Relaxed structures: CsCdSb

In CsCdSb, every Cs atom was replaced by Na or Rb. Each began in the structure of CsCdSb, and the atoms and the lattice relaxed within its symmetry.

CsCdSb (P63/mmc), relaxed in PBEsol+D3(BJ) (GPAW):
{"group": "P6_3/mmc", "cell": {"a": 4.757, "c": 11.237}, "sites": [["Cd", "2c", "1/3", "2/3", 0.25], ["Cs", "2a", 0, 0, 0], ["Sb", "2d", "1/3", "2/3", 0.75]]}

NaCdSb (P63/mmc), unstable to distortion according to a learned potential, relaxed in PBEsol (Quantum ESPRESSO):
{"group": "P6_3/mmc", "cell": {"a": 4.768, "c": 8.409}, "sites": [["Cd", "2c", "1/3", "2/3", 0.25], ["Na", "2a", 0, 0, 0], ["Sb", "2d", "1/3", "2/3", 0.75]]}

NaCdSb (P63/mmc), unstable to distortion according to a learned potential, relaxed in r2SCAN (VASP):
{"group": "P6_3/mmc", "cell": {"a": 4.79, "c": 8.6}, "sites": [["Cd", "2c", "1/3", "2/3", 0.25], ["Na", "2a", 0, 0, 0], ["Sb", "2d", "1/3", "2/3", 0.75]]}

RbCdSb (P63/mmc), relaxed in PBEsol (Quantum ESPRESSO):
{"group": "P6_3/mmc", "cell": {"a": 4.806, "c": 10.855}, "sites": [["Cd", "2c", "1/3", "2/3", 0.25], ["Rb", "2a", 0, 0, 0], ["Sb", "2d", "1/3", "2/3", 0.75]]}

RbCdSb (P63/mmc), relaxed in r2SCAN (VASP):
{"group": "P6_3/mmc", "cell": {"a": 4.852, "c": 11.026}, "sites": [["Cd", "2c", "1/3", "2/3", 0.25], ["Rb", "2a", 0, 0, 0], ["Sb", "2d", "1/3", "2/3", 0.75]]}

RbCdSb (P63/mmc), relaxed in PBEsol+D3(BJ) (GPAW):
{"group": "P6_3/mmc", "cell": {"a": 4.749, "c": 10.271}, "sites": [["Cd", "2c", "1/3", "2/3", 0.25], ["Rb", "2a", 0, 0, 0], ["Sb", "2d", "1/3", "2/3", 0.75]]}

RbCdSb (P63/mmc), held on the lattice of CsCdSb, relaxed in HSE06 (VASP):
{"group": "P6_3/mmc", "cell": {"a": 4.875, "c": 12.002}, "sites": [["Cd", "2c", "1/3", "2/3", 0.25], ["Rb", "2a", 0, 0, 0], ["Sb", "2d", "1/3", "2/3", 0.75]]}

RbCdSb (P63/mmc), held on the lattice of CsCdSb, relaxed in PBEsol (Quantum ESPRESSO):
{"group": "P6_3/mmc", "cell": {"a": 4.822, "c": 11.652}, "sites": [["Cd", "2c", "1/3", "2/3", 0.25], ["Rb", "2a", 0, 0, 0], ["Sb", "2d", "1/3", "2/3", 0.75]]}

RbCdSb (P63/mmc), held on the lattice of CsCdSb, relaxed in r2SCAN (VASP):
{"group": "P6_3/mmc", "cell": {"a": 4.873, "c": 11.931}, "sites": [["Cd", "2c", "1/3", "2/3", 0.25], ["Rb", "2a", 0, 0, 0], ["Sb", "2d", "1/3", "2/3", 0.75]]}

RbCdSb (P63/mmc), held on the lattice of CsCdSb, relaxed in PBEsol+D3(BJ) (GPAW):
{"group": "P6_3/mmc", "cell": {"a": 4.757, "c": 11.237}, "sites": [["Cd", "2c", "1/3", "2/3", 0.25], ["Rb", "2a", 0, 0, 0], ["Sb", "2d", "1/3", "2/3", 0.75]]}
